Computed properties of CdIn2GeP4 (I-42m)

This crystal was modelled from CdIn2GeAs4 (I-42m) by replacing As by P.

How was it computed?
We optimised the atoms and lattice with plane-wave r2SCAN in VASP, keeping the symmetry. We then ran G0W0@HSE06 (VASP) on the result. For comparison we relaxed it with PBEsol (GPAW).

Computing times, on virtual CPUs of a shared Intel Xeon server
Method | k-points | One run
r2SCAN (VASP) | 8×8×8 | not given
r2SCAN (GPAW) | 8×8×8 | 3.4 min on 8 CPUs
PBEsol (GPAW) | 8×8×8 | 4.5 min on 2 CPUs
TM (VASP) | 8×8×8 | not given
HSE06 (VASP) | 4×4×4 | not given
G0W0@HSE06 (VASP) | 3×3×3 | not given
evGW@r2SCAN (VASP) | 3×3×3 | not given
One run is the wall time to compute the 8-atom cell from scratch, at fixed geometry with those k-points, plus any analysis of its bands, orbitals and charges, which differs between methods.

The G0W0@HSE06 gap is rough, as its basis and k-mesh aren't fully converged. The formation energy's elemental references include orthorhombic P.

Where are the atoms?
The crystal is tetragonal (I-42m). Its primitive cell in extended XYZ format, in Å:
8
Lattice="-2.9174 2.9174 5.6584 2.9174 -2.9174 5.6584 2.9174 2.9174 -5.6584" pbc="T T T"
Ge 0 0 5.658
P 1.354 -1.354 4.316
P 1.564 1.564 1.342
P -1.354 1.354 4.316
P 1.354 1.354 7
Cd 0 0 0
In 2.917 0 2.829
In 0 2.917 2.829

What does the calculation predict?
Method | Band gap (eV) | Formation energy (eV/atom) | Volume per atom (Å³) | Harmonic-mean electron mass (m_e)
r2SCAN | 1.13 | −0.261 | 24.08 | 0.088
G0W0@HSE06 | 1.71 | n/a | n/a | n/a
PBEsol | 0.70 | −0.158 | 23.71 | 0.061

In r2SCAN the gap is direct; the valence edge is mainly P p; the conduction edge is mainly P s and In s. evGW@r2SCAN tends to overestimate gaps. The self-consistent evGW@r2SCAN in the program VASP gives a band gap of 1.66 eV.

What is known of its stability?
At 0 K, the machine-learned potential MACE-MPA-0 finds no imaginary vibration in a supercell of 64 atoms.